Relaxed structures: In2GaPAs2

In In2GaPAs2, every P atom was replaced by N or Sb. Each began in the structure of In2GaPAs2, and the atoms and the lattice relaxed within its symmetry.

In2GaPAs2 (Imm2), relaxed in r2SCAN (our DFT code):
{"group": "Imm2", "cell": {"a": 4.144, "b": 12.514, "c": 5.905}, "sites": [["As", "4d", 0, 0.3413, 0.0147], ["Ga", "2b", 0, 0.5, 0.2581], ["In", "4d", 0, 0.1603, 0.2442], ["P", "2a", 0, 0, 0.9743]]}

In2GaPAs2 (Imm2), relaxed in optB88-vdW (SIESTA):
{"group": "Imm2", "cell": {"a": 4.217, "b": 12.727, "c": 6.002}, "sites": [["As", "4d", 0, 0.341, 0.0139], ["Ga", "2b", 0, 0.5, 0.2585], ["In", "4d", 0, 0.1603, 0.2442], ["P", "2a", 0, 0, 0.9755]]}

In2GaNAs2 (Imm2), relaxed in r2SCAN (our DFT code):
{"group": "Imm2", "cell": {"a": 3.882, "b": 12.1, "c": 5.509}, "sites": [["As", "4d", 0, 0.3429, 0.9764], ["Ga", "2b", 0, 0.5, 0.6977], ["In", "4d", 0, 0.1431, 0.7866], ["N", "2a", 0, 0, 0.0262]]}

In2GaNAs2 (Imm2), relaxed in optB88-vdW (SIESTA):
{"group": "Imm2", "cell": {"a": 3.944, "b": 12.288, "c": 5.638}, "sites": [["As", "4d", 0, 0.3424, 0.0226], ["Ga", "2b", 0, 0.5, 0.3031], ["In", "4d", 0, 0.1428, 0.2136], ["N", "2a", 0, 0, 0.9745]]}

In2GaSbAs2 (Imm2), relaxed in r2SCAN (our DFT code):
{"group": "Imm2", "cell": {"a": 4.326, "b": 12.906, "c": 6.135}, "sites": [["As", "4d", 0, 0.3394, 0.989], ["Ga", "2b", 0, 0.5, 0.7722], ["In", "4d", 0, 0.1722, 0.7383], ["Sb", "2a", 0, 0, 0.0231]]}

In2GaSbAs2 (Imm2), relaxed in optB88-vdW (SIESTA):
{"group": "Imm2", "cell": {"a": 4.401, "b": 13.135, "c": 6.239}, "sites": [["As", "4d", 0, 0.3391, 0.9897], ["Ga", "2b", 0, 0.5, 0.771], ["In", "4d", 0, 0.1721, 0.739], ["Sb", "2a", 0, 0, 0.0218]]}
